Trigonal BaHfO2F2 from first principles

This crystal was built from BaZrO2F2 (R3m; itself made from YOF by substitution) by replacing Zr by Hf.

We optimised the atoms and lattice with plane-wave PBE in GPAW, keeping the symmetry. We then ran the hybrid HSE06@PBE (GPAW) and r2SCAN (VASP) on the result. For comparison we relaxed it with the machine-learned potential SevenNet-0.

Computing times, on virtual CPUs of a shared server
Method | k-points | One run
PBE (GPAW) | 8×8×8 | 2.5 min on 6 CPUs
r2SCAN (VASP) | 8×8×8 | not given
HSE06@PBE (GPAW) | 5×5×5 | 17 min on 4 CPUs
SevenNet-0 | n/a | under 1 s on 1 CPU
One run is the wall time to compute the 6-atom cell from scratch, at fixed geometry with those k-points, plus any analysis of its bands, orbitals and charges, which differs between methods.

A machine-learned potential finds that this structure, once disturbed, distorts and gains at least 82 meV per atom. The HSE06@PBE k-mesh misses a band edge, which was reached by a step of 0.20 eV along the PBE bands.

Property | Method and value
Band gap (eV) | PBE gives 4.58, HSE06@PBE gives 6.39, r2SCAN gives 5.01
Formation energy (eV/atom) | PBE gives −3.357, SevenNet-0 gives −3.424
Volume per atom (Å³) | PBE gives 14.90, SevenNet-0 gives 14.86
Bulk modulus (GPa) | SevenNet-0 gives 117

In PBE the valence edge is mainly O p.

At 0 K, SevenNet-0 finds it unstable, with imaginary vibration in a supercell of 24 atoms (down to 71i cm⁻¹).

The crystal is trigonal (R3m). Its primitive cell in fractional coordinates:
a, b, c = 3.881, 3.881, 7.21 Å; α, β, γ = 90°, 105.61°, 60°
O 0.7086 0.6457 0.063
O 0.2053 0.3973 0.808
F 0.7764 0.1118 0.6646
F 0.3012 0.8494 0.4519
Hf 0.5179 0.7411 0.7768
Ba 0.4905 0.2548 0.2357

Ba has 4 F at 2.69 to 2.94 and 4 O at 2.53 to 2.93 Å; Hf has 4 F at 2.23 to 2.37 and 4 O at 1.96 to 2.25 Å.